La2Rh2Pd2BiSbAs2 (P4mm)

This crystal was derived from LaRhPdSbAs (P4/nmm) by making a 1 + 1 superlattice of Sb and Bi (100) planes (on the ordered crystal's own axes).

How was it computed?
The geometry is from r2SCAN (VASP, 450 eV cutoff) under symmetry constraints. Single-point runs followed with mTASK (VASP). Values from PBEsol (VASP) and the machine-learned potential MACE-MPA-0 follow a separate relaxation.

Computing times, on virtual CPUs of a shared Intel Xeon server
Method | k-points | One run
r2SCAN (VASP) | 7×7×3 | not given
r2SCAN (GPAW) | 7×7×3 | 8.2 min on 4 CPUs
PBEsol (VASP) | 7×7×3 | not given
MS2 (VASP) | 7×7×3 | not given
mTASK (VASP) | 7×7×3 | not given
MACE-MPA-0 | n/a | under 1 s on 1 CPU
One run is the wall time to compute the 10-atom cell from scratch, at fixed geometry with those k-points, plus any analysis of its bands, orbitals and charges, which differs between methods.

mTASK is a more strongly nonlocal form of the meta-GGA TASK, made for the gaps of low-dimensional materials. The density of states is a broadened average over interpolated bands, and can be 20% or more from the value at the Fermi level itself. The k-mesh alone can make changes of about 3% in the density of states, so its trend here is hardly resolved.

Where are the atoms?
The crystal is tetragonal (P4mm). Its primitive cell in fractional coordinates:
a, b, c = 4.551, 4.551, 10.219 Å; α, β, γ = 90°, 90°, 90°
As 0 0 0.5027
As 0.5 0.5 0.5027
Rh 0 0.5 0.4098
Rh 0.5 0 0.598
Pd 0 0 0.9907
Pd 0.5 0.5 0.9907
Bi 0 0.5 0.145
Sb 0.5 0 0.8539
La 0 0.5 0.7328
La 0.5 0 0.2735

What does the calculation predict?
Method | Formation energy (eV/atom) | Volume per atom (Å³) | Bulk modulus (GPa) | Density of states within 0.4 eV of E_F (states/eV per atom)
r2SCAN | −1.002 | 21.17 | n/a | 0.42
PBEsol | −0.925 | 20.56 | n/a | 0.44
MACE-MPA-0 | −0.903 | 21.47 | 97 | n/a
mTASK | n/a | n/a | n/a | 0.37

It has no band gap in r2SCAN.

What is known of its stability?
At 0 K, MACE-MPA-0 finds no imaginary vibration in a supercell of 40 atoms.